Relaxed structures: PbO

In PbO, a fraction x of the Pb atoms was replaced by Ba. Every composition used one cell of 8 atoms with 4 of these sites, and the atoms and the lattice relaxed.

PbO (Pbcm), relaxed in HSE06+D3 (VASP):
{"group": "Pbcm", "cell": {"a": 6.047, "b": 5.649, "c": 4.702}, "sites": [["O", "4d", 0.1279, 0.5977, 0.75], ["Pb", "4d", 0.223, 0.5177, 0.25]]}

BaPb3O4 (Pm), unstable to distortion according to a learned potential, relaxed in rev-vdW-DF2 (VASP):
{"group": "Pm", "cell": {"a": 5.559, "b": 4.95, "c": 5.684, "beta": 93.52}, "sites": [["Ba", "1a", 0.5126, 0, 0.7427], ["O", "1a", 0.0151, 0, 0.8307], ["O", "1a", 0.6044, 0, 0.2204], ["O", "1b", 0.4055, 0.5, 0.8521], ["O", "1b", 0.9177, 0.5, 0.1359], ["Pb", "1a", 0.0087, 0, 0.2253], ["Pb", "1b", 0.0077, 0.5, 0.7557], ["Pb", "1b", 0.5284, 0.5, 0.2371]]}

BaPb3O4 (Pm), unstable to distortion according to a learned potential, relaxed in r2SCAN+D3(BJ) (VASP):
{"group": "Pm", "cell": {"a": 5.56, "b": 4.879, "c": 5.708, "beta": 93.97}, "sites": [["Ba", "1a", 0.5121, 0, 0.7394], ["O", "1a", 0.0175, 0, 0.837], ["O", "1a", 0.6108, 0, 0.2141], ["O", "1b", 0.3989, 0.5, 0.8605], ["O", "1b", 0.9127, 0.5, 0.1299], ["Pb", "1a", 0.0094, 0, 0.224], ["Pb", "1b", 0.0073, 0.5, 0.7581], ["Pb", "1b", 0.5313, 0.5, 0.2369]]}

BaPbO2 (Pmc21), unstable to distortion according to a learned potential, relaxed in rev-vdW-DF2 (VASP):
{"group": "Pmc2_1", "cell": {"a": 5.111, "b": 5.61, "c": 5.549}, "sites": [["Ba", "2b", 0.5, 0.2433, 0.5244], ["O", "2a", 0, 0.1406, 0.4154], ["O", "2b", 0.5, 0.2488, 0.0367], ["Pb", "2a", 0, 0.2468, 0.0235]]}

BaPbO2 (Pmc21), unstable to distortion according to a learned potential, relaxed in r2SCAN+D3(BJ) (VASP):
{"group": "Pmc2_1", "cell": {"a": 5.033, "b": 5.618, "c": 5.563}, "sites": [["Ba", "2b", 0.5, 0.242, 0.5289], ["O", "2a", 0, 0.1275, 0.4034], ["O", "2b", 0.5, 0.2457, 0.0432], ["Pb", "2a", 0, 0.2493, 0.0244]]}

Ba3PbO4 (Amm2), unstable to distortion according to a learned potential, relaxed in rev-vdW-DF2 (VASP):
{"group": "Amm2", "cell": {"a": 5.382, "b": 7.859, "c": 7.74}, "sites": [["Ba", "2a", 0, 0, 0.7436], ["Ba", "4e", 0.5, 0.2489, 0.9905], ["O", "2b", 0.5, 0, 0.2355], ["O", "2b", 0.5, 0, 0.7372], ["O", "4d", 0, 0.2098, 0.0346], ["Pb", "2a", 0, 0, 0.2334]]}

Ba3PbO4 (Amm2), unstable to distortion according to a learned potential, relaxed in r2SCAN+D3(BJ) (VASP):
{"group": "Amm2", "cell": {"a": 5.348, "b": 7.873, "c": 7.724}, "sites": [["Ba", "2a", 0, 0, 0.7431], ["Ba", "4e", 0.5, 0.2492, 0.9884], ["O", "2b", 0.5, 0, 0.2313], ["O", "2b", 0.5, 0, 0.7344], ["O", "4d", 0, 0.2057, 0.0397], ["Pb", "2a", 0, 0, 0.235]]}

BaO (Fm-3m), relaxed in HSE06+D3 (VASP):
{"group": "Fm-3m", "cell": {"a": 5.509}, "sites": [["Ba", "4b", 0, 0, 0.5], ["O", "4a", 0, 0, 0]]}

BaO (Fm-3m), relaxed in r2SCAN+D3(BJ) (VASP):
{"group": "Fm-3m", "cell": {"a": 5.522}, "sites": [["Ba", "4b", 0, 0, 0.5], ["O", "4a", 0, 0, 0]]}
